Computed properties of K2MnGeF6 (R-3)

The starting structure is a calculated one from the Alexandria database (agm004947347).

The geometry is from PBEsol (our DFT code, 420 eV cutoff) under symmetry constraints. Single-point runs followed with the hybrid HSE06 (our DFT code) and local-orbital PBEsol+U (SIESTA; U = 3.5 eV on Mn 3d).

Computing times, on virtual CPUs of a shared AMD EPYC server
Method | k-points | One run
PBEsol (our DFT code) | 5×5×5 | 31 s on 1 CPU
PBEsol+U (SIESTA) | 5×5×5 | not given
r2SCAN (our DFT code) | 5×5×5 | 33 s on 1 CPU
HSE06 (our DFT code) | 3×3×3 | 66 s on 1 CPU
HSE12 (our DFT code) | 3×3×3 | 75 s on 1 CPU
PBEsol+DMFT (w2dynamics) | 6×6×6 | not given
One run is the wall time to compute the 10-atom cell from scratch, at fixed geometry with those k-points, plus any analysis of its bands, orbitals and charges, which differs between methods. DMFT's k-points and times are for primitive cells, which can have fewer atoms, and one run covers its bands and all the iterations of its loop.

The formation energy's elemental references include antiferromagnetic fcc Mn. Bulk K2MnGeF6 was computed with parallel spins. At its relaxed geometry under PBEsol, the lower of two antiparallel starts ends within 15 meV per magnetic atom, so the true order is left open.

{"space_group": "R-3 (No. 148, hexagonal axes)", "abc_angstrom": [6.052, 6.052, 14.559], "angles": [90, 90, 120], "sites": [["F", "18f", 0.1051, 0.3222, 0.0817], ["K", "6c", 0, 0, 0.2486], ["Mn", "3a", 0, 0, 0], ["Ge", "3b", 0, 0, 0.5]]}

Property | Method and value
Band gap (eV) | PBEsol gives 1.91, HSE06 gives 4.06, PBEsol+U gives 2.85
Formation energy (eV/atom) | PBEsol gives −2.416
Spin moment per atom (μB) | PBEsol gives 0.50, HSE06 gives 0.50, PBEsol+U gives 0.50
Volume per atom (Å³) | PBEsol gives 15.39
Harmonic-mean electron mass (m_e) | PBEsol gives 1.700, PBEsol+U gives 0.959
Harmonic-mean hole mass (m_e) | PBEsol gives 0.78, PBEsol+U gives 0.75

In PBEsol the valence edge is mainly Mn d and F p. The machine-learned potential MACE-MPA-0 disagrees on the volume per atom, giving 16.62 Å³. Dynamical mean-field theory (PBEsol+DMFT in w2dynamics; U = 6.8 eV and J = 0.76 eV on Mn d; a static U of 12 eV on F p) describes the paramagnet at 600 K. Such results depend on U and J, and a gap is typically 0.6 eV off. The paramagnet is an insulator, whose states are 71% Mn d just below the gap and 0% just above. It has a gap of about 4.9 eV and unscreened d moments of up to 4.9 μB.

At 0 K, PBEsol finds it unstable, with imaginary vibration at the zone centre (down to 27i cm⁻¹).